Relaxed structures: LaAlGe

In LaAlGe, every Ge atom was replaced by Si or Pb. Each began in the structure of LaAlGe, and the atoms and the lattice relaxed within its symmetry.

LaAlGe (I41md), relaxed in revTPSS (VASP):
{"group": "I4_1md", "cell": {"a": 4.319, "c": 14.811}, "sites": [["Al", "4a", 0, 0, 0.0829], ["Ge", "4a", 0, 0, 0.9164], ["La", "4a", 0, 0, 0.4991]]}

LaAlSi (I41md), relaxed in PBE (Quantum ESPRESSO):
{"group": "I4_1md", "cell": {"a": 4.322, "c": 14.696}, "sites": [["Al", "4a", 0, 0, 0.0829], ["La", "4a", 0, 0, 0.4994], ["Si", "4a", 0, 0, 0.9162]]}

LaAlSi (I41md), relaxed in revTPSS (VASP):
{"group": "I4_1md", "cell": {"a": 4.279, "c": 14.664}, "sites": [["Al", "4a", 0, 0, 0.0829], ["La", "4a", 0, 0, 0.4992], ["Si", "4a", 0, 0, 0.9165]]}

LaAlPb (I41md), unstable to distortion according to a learned potential, relaxed in revTPSS (VASP):
{"group": "I4_1md", "cell": {"a": 4.518, "c": 16.216}, "sites": [["Al", "4a", 0, 0, 0.0815], ["La", "4a", 0, 0, 0.4996], ["Pb", "4a", 0, 0, 0.9174]]}

LaAlSi (I41md), held on the lattice of LaAlGe, relaxed in PBE (Quantum ESPRESSO):
{"group": "I4_1md", "cell": {"a": 4.372, "c": 14.856}, "sites": [["Al", "4a", 0, 0, 0.0828], ["La", "4a", 0, 0, 0.4995], ["Si", "4a", 0, 0, 0.9162]]}

LaAlSi (I41md), held on the lattice of LaAlGe, relaxed in revTPSS (VASP):
{"group": "I4_1md", "cell": {"a": 4.319, "c": 14.813}, "sites": [["Al", "4a", 0, 0, 0.0828], ["La", "4a", 0, 0, 0.4991], ["Si", "4a", 0, 0, 0.9165]]}
